Na3Ag3FeO4 (P63mc)

The starting structure is that of Na6MnO4 (P63mc), with Mn replaced by Fe, and the Na on one of its sites replaced by Ag.

Method
VASP relaxed the atoms and the lattice in PBE+U, with PBE PAW potentials (O, Na_pv, Fe_pv, Ag), a 520 eV cutoff, Gaussian smearing of 0.05 eV, U = 5.3 eV on Fe d and 3×3×4 k-points along the computed cell's own vectors. r2SCAN was run once at that geometry, with no U, from the same starting spins. The spins are collinear and spin–orbit coupling is left out, so no moment has an orbital part. An atom's moment is the part within a sphere round it, so the atoms' moments needn't add up to the cell's. In a test, such moments on V to Ni lay typically 0.2 to 0.4 μB from measured ordered moments. In a test, a search of spin orders like the one below ended with antiparallel spins for three in four known antiferromagnets, and with parallel ones for seven in eight ferromagnets.

Computing times, on virtual CPUs of a shared server
Method | k-points | Work | Runs | Total CPU time
PBE+U (VASP) | 3×3×4 | 1 cell of 22 atoms, relaxed | 6 | 1.8 h
r2SCAN (VASP) | 3×3×4 | 1 cell of 22 atoms, fixed geometry | 1 | 42 min
A total includes any relaxation, mostly from another method's geometry, and further runs for band edges, spin states, other properties or references, whose cells and meshes can differ.

A machine-learned potential finds that the relaxed structure, once disturbed, distorts and gains about 51 meV per atom or more. The atoms moved far, or the cell changed much in shape, as it relaxed. So its bonds may not be those of the starting structure. In a metal, r2SCAN tends to overstate moments. The PBE+U formation energy is against the pure elements, each relaxed by the same method but with no U on Fe. It includes the fitted corrections of Wang et al. (2021) that the Materials Project uses: −0.687 eV for each O and −2.256 eV for each Fe. In a test on known compounds, such values lay typically 0.05 eV per atom from measured enthalpies, and over 0.18 in one case of ten. It doesn't show whether the crystal is stable against other compounds.

Structure
The crystal is hexagonal (P63mc). Its 22-atom cell in extended XYZ format, in Å:
22
Lattice="9.117 0 0 -4.5585 7.8956 0 0 0 5.4564" pbc="T T T"
O 4.559 2.632 4.375
O 0 5.264 1.647
O -1.472 6.114 4.277
O 3.086 1.782 1.549
O 4.559 4.332 1.549
O 0 3.564 4.277
O 1.472 6.114 4.277
O 6.031 1.782 1.549
Na 4.559 0.772 3.128
Na 1.611 4.334 0.4
Na 6.17 3.562 3.128
Na 2.948 3.562 3.128
Na -1.611 4.334 0.4
Na 0 7.124 0.4
Fe 4.559 2.632 0.718
Fe 0 5.264 3.446
Ag -3.216 7.12 3.798
Ag 1.343 0.775 1.07
Ag 4.559 6.345 1.07
Ag 7.774 0.775 1.07
Ag 3.216 7.12 3.798
Ag 0 1.551 3.798

Spin moments in μB, in the same order of atoms:
PBE+U: 0.12 −0.12 −0.07 0.07 0.07 −0.07 −0.07 0.07 0.00 0.00 0.00 0.00 0.00 0.00 4.06 −4.06 0.00 0.00 0.00 0.00 0.00 0.00
r2SCAN: 0.19 −0.19 −0.11 0.11 0.11 −0.11 −0.11 0.11 0.00 0.00 0.00 0.00 0.00 0.00 3.73 −3.73 −0.01 0.01 0.01 0.01 −0.01 −0.01

Results
Net spin moment of the 22-atom cell: PBE+U gives 0.00 μB, r2SCAN gives 0.00 μB
Formation energy: PBE+U gives −1.062 eV/atom
Volume: PBE+U gives 17.85 Å³ per atom

In PBE+U the state given has antiparallel spins that cancel, and no gap or one of under 0.1 eV. Its spins started with sizes of 5 μB on Fe. The crystal was first relaxed from a start with parallel spins, and one other pattern of signs was then tried at that geometry. That lay 9 meV per atom of Fe below the first state, so it was relaxed in its turn and is the one given. The first had parallel spins, with a net moment of 9.50 μB for this cell. So small a difference leaves the true order open. The relaxation kept the symmetry of the atoms and their starting spins. Any distortions of under 0.02 Å were then averaged out.